Relaxed structures: SrPt2In2

In SrPt2In2, one In atom in 12 (4-fold site) was replaced by Al, Ga or Pb. All runs used one cell of 30 atoms, in which the atoms and the lattice relaxed.

SrPt2In2 (P-1), relaxed in r2SCAN:
{"group": "P-1", "cell": {"a": 4.604, "b": 4.874, "c": 10.467, "alpha": 93.96, "beta": 90.02, "gamma": 90.06}, "sites": [["In", "2i", 0.2491, 0.681, 0.114], ["In", "2i", 0.2501, 0.2441, 0.4947], ["Pt", "2i", 0.2498, 0.7246, 0.3694], ["Pt", "2i", 0.2508, 0.1682, 0.0039], ["Sr", "2i", 0.2504, 0.7774, 0.7576]]}

SrPt2In2 (P-1), relaxed in PBEsol:
{"group": "P-1", "cell": {"a": 4.554, "b": 4.854, "c": 10.421, "alpha": 94.21, "beta": 90.01, "gamma": 90.06}, "sites": [["In", "2i", 0.2489, 0.6782, 0.1141], ["In", "2i", 0.2501, 0.244, 0.4935], ["Pt", "2i", 0.2498, 0.7235, 0.3689], ["Pt", "2i", 0.2509, 0.1652, 0.0045], ["Sr", "2i", 0.2504, 0.7788, 0.7573]]}

Al substituting for In (4-fold site) in SrPt2In2 (P-1), 1 in 12, relaxed in r2SCAN:
30
Lattice="-4.8619 4.6127 -0.0075 -4.8489 -9.2117 -0.0005 4.1681 -0.0092 10.3583" pbc="T T T"
Pt -5.682 -5.754 -0.003
Pt -8.894 -3.452 0.036
Pt -4.029 -3.443 0.041
Pt -4.037 1.165 0.025
In -1.618 -3.464 1.21
In -6.475 -3.439 1.204
In -1.628 1.134 1.199
Sr -3.903 -5.764 2.526
Sr -3.984 -1.151 2.512
Sr -3.926 3.46 2.501
Pt -1.592 -3.616 3.892
Pt -6.432 -3.296 3.89
Pt -1.588 1.15 3.86
In -4.011 -3.448 5.125
In -4.02 1.144 5.111
In 0.844 1.153 5.127
Al -1.52 -5.761 5.209
In -6.344 -5.715 5.219
In -1.579 -1.198 5.217
Pt -3.764 -5.75 6.469
Pt 0.898 -1.161 6.495
Pt -4.135 -1.15 6.484
Sr -1.601 -8.01 7.828
Sr -1.586 -3.502 7.826
Sr -1.628 1.142 7.832
In -3.915 -5.75 9.143
In -3.938 -1.159 9.155
In 0.94 -1.148 9.158
Pt -1.518 -1.156 10.287
Pt 3.353 -1.177 10.317

Al substituting for In (4-fold site) in SrPt2In2 (P-1), 1 in 12, relaxed in PBEsol:
30
Lattice="-4.8399 4.5605 0.004 -4.8386 -9.1197 0.0044 4.1328 -0.0007 10.296" pbc="T T T"
Pt -4.035 1.147 0.04
Pt -8.878 -3.425 0.059
Pt -4.033 -3.413 0.054
In -6.47 -3.405 1.21
In -1.631 -3.426 1.204
In -1.637 1.123 1.196
Sr -3.907 -5.703 2.519
Sr -3.979 -1.139 2.507
Sr -3.919 3.423 2.498
Pt -1.594 1.14 3.839
Pt -1.599 -3.573 3.867
Pt -6.425 -3.268 3.876
In -4.009 -3.413 5.092
In -4.012 1.132 5.08
In 0.83 1.142 5.087
In -6.333 -5.657 5.214
Al -1.529 -5.699 5.192
In -1.585 -1.185 5.205
Pt -3.767 -5.693 6.445
Pt -4.124 -1.138 6.463
Pt 0.886 -1.147 6.463
Sr -1.609 -7.925 7.785
Sr -1.592 -3.466 7.785
Sr -1.628 1.131 7.792
In -3.91 -5.691 9.101
In -3.927 -1.147 9.115
In 0.932 -1.133 9.108
Pt -1.517 -1.138 10.23
Pt -1.518 -5.698 10.293
Pt 3.334 -1.154 10.25

Ga substituting for In (4-fold site) in SrPt2In2 (P-1), 1 in 12, relaxed in r2SCAN:
30
Lattice="-4.8716 4.617 -0.0046 -4.8564 -9.218 0.0013 4.1701 -0.009 10.3266" pbc="T T T"
Pt -8.907 -3.452 0.038
Pt -4.039 -3.446 0.046
Pt -4.051 1.165 0.033
In -6.486 -3.451 1.203
In -1.625 -3.456 1.207
In -1.633 1.137 1.184
Sr -3.899 -5.767 2.522
Sr -4.001 -1.148 2.522
Sr -3.938 3.462 2.494
Pt -1.598 1.15 3.844
Pt -1.593 -3.603 3.883
Pt -6.454 -3.312 3.883
In -4.022 -3.452 5.109
In 0.831 1.148 5.107
In -4.023 1.155 5.1
Ga -1.524 -5.764 5.219
In -6.361 -5.719 5.203
In -1.578 -1.197 5.202
Pt -3.816 -5.758 6.453
Pt 0.899 -1.158 6.477
Pt -4.103 -1.149 6.468
Sr -1.602 -8.011 7.79
Sr -1.595 -3.513 7.795
Sr -1.631 1.147 7.808
In -3.928 -5.757 9.124
In -3.94 -1.156 9.135
In 0.934 -1.147 9.136
Pt -1.515 -5.769 10.314
Pt -1.524 -1.157 10.27
Pt 3.353 -1.173 10.28

Ga substituting for In (4-fold site) in SrPt2In2 (P-1), 1 in 12, relaxed in PBEsol:
30
Lattice="-4.8478 4.5655 0.0068 -4.843 -9.1259 0.0077 4.1321 -0.0022 10.2666" pbc="T T T"
Pt -4.05 1.148 0.047
Pt -8.888 -3.424 0.061
Pt -4.041 -3.415 0.058
In -6.478 -3.418 1.212
In -1.637 -3.42 1.204
In -1.642 1.126 1.181
Sr -3.902 -5.708 2.517
Sr -3.993 -1.138 2.517
Sr -3.929 3.425 2.493
Pt -1.603 1.14 3.822
Pt -1.601 -3.565 3.861
Pt -6.444 -3.279 3.872
In -4.018 -3.416 5.078
In -4.014 1.142 5.07
In 0.817 1.137 5.069
In -6.348 -5.662 5.198
Ga -1.532 -5.703 5.208
In -1.584 -1.185 5.189
Pt -3.812 -5.7 6.432
Pt -4.092 -1.137 6.449
Pt 0.887 -1.145 6.447
Sr -1.608 -7.928 7.749
Sr -1.6 -3.475 7.755
Sr -1.634 1.135 7.769
In -3.92 -5.699 9.082
In -3.929 -1.145 9.097
In 0.924 -1.133 9.087
Pt 3.333 -1.153 10.215
Pt -1.523 -1.141 10.217
Pt -1.519 -5.705 10.256

Pb substituting for In (4-fold site) in SrPt2In2 (P-1), 1 in 12, relaxed in r2SCAN:
30
Lattice="-4.8946 4.6155 0.0071 -4.8691 -9.204 0.0191 4.1581 -0.0167 10.4631" pbc="T T T"
Pt -8.946 -3.428 0.063
Pt -4.068 -3.442 0.057
Pt -4.08 1.165 0.05
In -6.523 -3.47 1.206
In -1.641 -3.447 1.194
In -1.648 1.151 1.179
Sr -3.964 -5.763 2.545
Sr -3.998 3.454 2.541
Sr -3.969 -1.142 2.552
Pt -1.616 1.147 3.85
Pt -6.508 -3.466 3.87
Pt -1.594 -3.439 3.861
In -4.041 -3.452 5.188
In 0.812 1.134 5.181
In -4.028 1.166 5.197
Pb -1.553 -5.759 5.34
In -1.544 -1.153 5.281
In -1.589 3.453 5.271
Pt -4.07 -5.753 6.633
Pt 0.888 -1.155 6.614
Pt -3.92 -1.148 6.632
Sr -1.63 1.157 7.929
Sr -1.62 -8.092 7.951
Sr -1.632 -3.431 7.951
In -3.96 -5.754 9.301
In 0.91 -1.157 9.285
In -3.956 -1.138 9.3
Pt -1.527 -5.776 10.42
Pt 3.341 -1.168 10.415
Pt -1.54 -1.165 10.459

Pb substituting for In (4-fold site) in SrPt2In2 (P-1), 1 in 12, relaxed in PBEsol:
30
Lattice="-4.8705 4.5625 0.0197 -4.8519 -9.1054 0.0282 4.1149 -0.0119 10.4078" pbc="T T T"
Pt -8.923 -3.396 0.088
Pt -4.067 -3.407 0.072
Pt -4.077 1.149 0.065
In -6.512 -3.432 1.218
In -1.651 -3.41 1.194
In -1.656 1.139 1.178
Sr -3.965 -5.701 2.544
Sr -3.99 3.416 2.544
Sr -3.96 -1.129 2.551
Pt -1.601 -3.403 3.842
Pt -1.621 1.135 3.83
Pt -6.494 -3.427 3.864
In 0.799 1.125 5.145
In -4.036 -3.416 5.161
In -4.021 1.153 5.171
Pb -1.563 -5.695 5.334
In -1.548 -1.139 5.273
In -1.595 3.414 5.265
Pt -4.062 -5.691 6.618
Pt -3.915 -1.137 6.615
Pt 0.873 -1.142 6.59
Sr -1.632 -8.008 7.917
Sr -1.641 -3.387 7.919
Sr -1.634 1.144 7.895
In 0.897 -1.143 9.242
In -3.953 -5.692 9.266
In -3.951 -1.125 9.265
Pt -1.533 -5.709 10.373
Pt 3.317 -1.15 10.357
Pt -1.545 -1.15 10.41
